Relaxed structures: CrAu3

One point defect at a time was put into CrAu3: Cr vacancy; Au-on-Cr antisite; Au vacancy (site 2 of 3). The perfect cell has 32 atoms. Its lattice was held, and the atoms relaxed.

A neutral Cr vacancy in CrAu3 (I4/mmm), 32-atom cell, spin-polarized, relaxed in PBEsol:
{"group": "I4mm", "cell": {"a": 5.756, "c": 31.693}, "sites": [["Au", "2a", 0, 0, 0.0622], ["Au", "2a", 0, 0, 0.4373], ["Au", "2a", 0, 0, 0.5623], ["Au", "2a", 0, 0, 0.9369], ["Au", "4b", 0, 0.5, 0.1887], ["Au", "4b", 0, 0.5, 0.3119], ["Au", "8c", 0.2484, 0.2484, 0.7509], ["Au", "8c", 0.2486, 0.2486, 0.8736], ["Au", "8c", 0.2499, 0.2499, 0.9997], ["Au", "8c", 0.2499, 0.2499, 0.1256], ["Cr", "2a", 0, 0, 0.1879], ["Cr", "2a", 0, 0, 0.3135], ["Cr", "2a", 0, 0, 0.6875], ["Cr", "4b", 0, 0.5, 0.0636], ["Cr", "4b", 0, 0.5, 0.4356]]}

A neutral Cr vacancy in CrAu3 (I4/mmm), 32-atom cell, spin-polarized, relaxed in r2SCAN:
{"group": "I4mm", "cell": {"a": 5.825, "c": 32.04}, "sites": [["Au", "2a", 0, 0, 0.0622], ["Au", "2a", 0, 0, 0.4371], ["Au", "2a", 0, 0, 0.5623], ["Au", "2a", 0, 0, 0.9368], ["Au", "4b", 0, 0.5, 0.1889], ["Au", "4b", 0, 0.5, 0.312], ["Au", "8c", 0.2478, 0.2478, 0.8735], ["Au", "8c", 0.248, 0.248, 0.7511], ["Au", "8c", 0.2498, 0.2498, 0.1257], ["Au", "8c", 0.25, 0.25, 0.9996], ["Cr", "2a", 0, 0, 0.1881], ["Cr", "2a", 0, 0, 0.3134], ["Cr", "2a", 0, 0, 0.6876], ["Cr", "4b", 0, 0.5, 0.0635], ["Cr", "4b", 0, 0.5, 0.4355]]}

A neutral Au-on-Cr antisite in CrAu3 (I4/mmm), 32-atom cell, spin-polarized, relaxed in PBEsol:
{"group": "I4mm", "cell": {"a": 5.756, "c": 31.693}, "sites": [["Au", "2a", 0, 0, 0.0621], ["Au", "2a", 0, 0, 0.4386], ["Au", "2a", 0, 0, 0.5622], ["Au", "2a", 0, 0, 0.8131], ["Au", "2a", 0, 0, 0.9381], ["Au", "4b", 0, 0.5, 0.1873], ["Au", "4b", 0, 0.5, 0.3118], ["Au", "8c", 0.2474, 0.2474, 0.2489], ["Au", "8c", 0.2479, 0.2479, 0.376], ["Au", "8c", 0.2499, 0.2499, 0.0003], ["Au", "8c", 0.2499, 0.2499, 0.1249], ["Cr", "2a", 0, 0, 0.1866], ["Cr", "2a", 0, 0, 0.3136], ["Cr", "2a", 0, 0, 0.6862], ["Cr", "4b", 0, 0.5, 0.0635], ["Cr", "4b", 0, 0.5, 0.4371]]}

A neutral Au-on-Cr antisite in CrAu3 (I4/mmm), 32-atom cell, spin-polarized, relaxed in r2SCAN:
{"group": "I4mm", "cell": {"a": 5.825, "c": 32.04}, "sites": [["Au", "2a", 0, 0, 0.062], ["Au", "2a", 0, 0, 0.4383], ["Au", "2a", 0, 0, 0.5622], ["Au", "2a", 0, 0, 0.813], ["Au", "2a", 0, 0, 0.9381], ["Au", "4b", 0, 0.5, 0.1874], ["Au", "4b", 0, 0.5, 0.3119], ["Au", "8c", 0.2473, 0.2473, 0.249], ["Au", "8c", 0.2482, 0.2482, 0.3759], ["Au", "8c", 0.2499, 0.2499, 0.1249], ["Au", "8c", 0.25, 0.25, 0.5002], ["Cr", "2a", 0, 0, 0.1867], ["Cr", "2a", 0, 0, 0.3135], ["Cr", "2a", 0, 0, 0.6864], ["Cr", "4b", 0, 0.5, 0.0634], ["Cr", "4b", 0, 0.5, 0.4371]]}

A neutral Au vacancy (site 2 of 3) in CrAu3 (I4/mmm), 32-atom cell, spin-polarized, relaxed in PBEsol:
{"group": "I-42m", "cell": {"a": 5.756, "c": 31.693}, "sites": [["Au", "2b", 0, 0, 0.5], ["Au", "4c", 0, 0.5, 0], ["Au", "4d", 0, 0.5, 0.25], ["Au", "4e", 0, 0, 0.1236], ["Au", "4e", 0, 0, 0.2505], ["Au", "4e", 0, 0, 0.3755], ["Au", "8h", 0, 0.5, 0.1237], ["Au", "8i", 0.2426, 0.2426, 0.0608], ["Au", "8i", 0.2484, 0.2484, 0.1866], ["Cr", "8i", 0.2497, 0.2497, 0.8121], ["Cr", "8i", 0.2498, 0.2498, 0.9401]]}

A neutral Au vacancy (site 2 of 3) in CrAu3 (I4/mmm), 32-atom cell, spin-polarized, relaxed in r2SCAN:
{"group": "I-42m", "cell": {"a": 5.825, "c": 32.04}, "sites": [["Au", "2b", 0, 0, 0.5], ["Au", "4c", 0, 0.5, 0], ["Au", "4d", 0, 0.5, 0.25], ["Au", "4e", 0, 0, 0.1233], ["Au", "4e", 0, 0, 0.2505], ["Au", "4e", 0, 0, 0.3752], ["Au", "8h", 0, 0.5, 0.1237], ["Au", "8i", 0.2438, 0.2438, 0.0608], ["Au", "8i", 0.2477, 0.2477, 0.1866], ["Cr", "8i", 0.2487, 0.2487, 0.9401], ["Cr", "8i", 0.2497, 0.2497, 0.8122]]}
